Computed properties of LiAu2P2 (I4/mmm)

The starting structure is that of LiCu2P2 (I4/mmm), with Cu replaced by Au.

Quantum ESPRESSO relaxed the cell in PBE, with GBRV 1.5 ultrasoft PBE pseudopotentials, cutoffs of 40 Ry for the orbitals and 320 Ry for the density, and Gaussian smearing of 0.1 eV. A copy was also relaxed with the machine-learned potential PET-OMAD-S and r2SCAN (our DFT code).

Computing times, on virtual CPUs of a shared Intel Xeon (Granite Rapids) server
Method | k-points | One run
PBE (Quantum ESPRESSO) | 10×10×10 | 2.2 min on 2 CPUs
r2SCAN (our DFT code) | 10×10×10 | not given
PET-OMAD-S | n/a | under 1 s on 1 CPU
One run is the wall time to compute the 5-atom cell from scratch, at fixed geometry with those k-points, plus any analysis of its bands, orbitals and charges, which differs between methods.

A machine-learned potential finds that this structure, once disturbed, distorts and gains at least 97 meV per atom. The density of states is a broadened average over interpolated bands, and can be 20% or more from the value at the Fermi level itself. The formation energy's elemental references include orthorhombic P.

Formation energy (eV/atom): PBE gives −0.122, PET-OMAD-S gives −0.124, r2SCAN gives −0.116
Volume per atom (Å³): PBE gives 18.51, PET-OMAD-S gives 17.65, r2SCAN gives 18.12
Density of states at E_F (states/eV per atom): PBE gives 0.23, r2SCAN gives 0.21

It has no band gap in PBE, and the states at the Fermi level are mainly P p and Au d.

At 0 K, PET-OMAD-S finds a vibration that is very soft or unstable.

Tetragonal, I4/mmm (No. 139), with a = 4.350 Å, c = 9.779 Å
Li 2a (0, 0, 0)
P 4e (0, 0, 0.390)
Au 4d (0, 1/2, 1/4)